Tetragonal Cd3Pt4In from first principles

This crystal was built from Mg3Pt4Zn (I4/mmm) by replacing Mg by Cd, then replacing Zn by In.

How was it computed?
The geometry is from r2SCAN (500 eV cutoff) under symmetry constraints. Values from PBEsol and the machine-learned potential PET-OMAD-S follow a separate relaxation.

Computing times, on virtual CPUs of a shared Intel Xeon server
Method | k-points | One run
r2SCAN | 9×9×9 | 2.4 min on 1 CPU
PBEsol | 9×9×9 | 1.8 min on 1 CPU
HSE12 | 7×7×7 | 59 s on 8 CPUs
PET-OMAD-S | n/a | under 1 s on 1 CPU
One run is the wall time to compute the 8-atom cell from scratch, at fixed geometry with those k-points, plus any analysis of its bands, orbitals and charges, which differs between methods.

The density of states is a broadened average over interpolated bands, and can be 20% or more from the value at the Fermi level itself.

Where are the atoms?
The crystal is tetragonal (I4/mmm). Its primitive cell in POSCAR format:
Cd3Pt4In
1.0
-4.2223 0 0
0 4.2223 0
2.1111 -2.1111 -7.686
Cd In Pt
3 1 4
Direct
0 0 0
0.7509 0.7509 0.5017
0.2491 0.2491 0.4983
0.5 0.5 0
0.8768 0.3768 0.7535
0.1232 0.6232 0.2465
0.3768 0.8768 0.7535
0.6232 0.1232 0.2465

What does the calculation predict?
Property | r2SCAN | PBEsol | PET-OMAD-S
Formation energy (eV/atom) | −0.441 | −0.369 | −0.357
Volume per atom (Å³) | 17.13 | 16.77 | 16.79
Bulk modulus (GPa) | n/a | 170 | 156
Density of states at E_F (states/eV per atom) | 0.25 | 0.26 | n/a
Shear modulus (GPa) | n/a | 59 | 52
Debye temperature from elasticity (K) | n/a | 257 | 241
Highest phonon at Γ (cm⁻¹) | 179 | 183 | 181

It has no band gap in r2SCAN. It has none in HSE12 either.

What is known of its stability?
At 0 K, r2SCAN finds no imaginary vibration at the zone centre.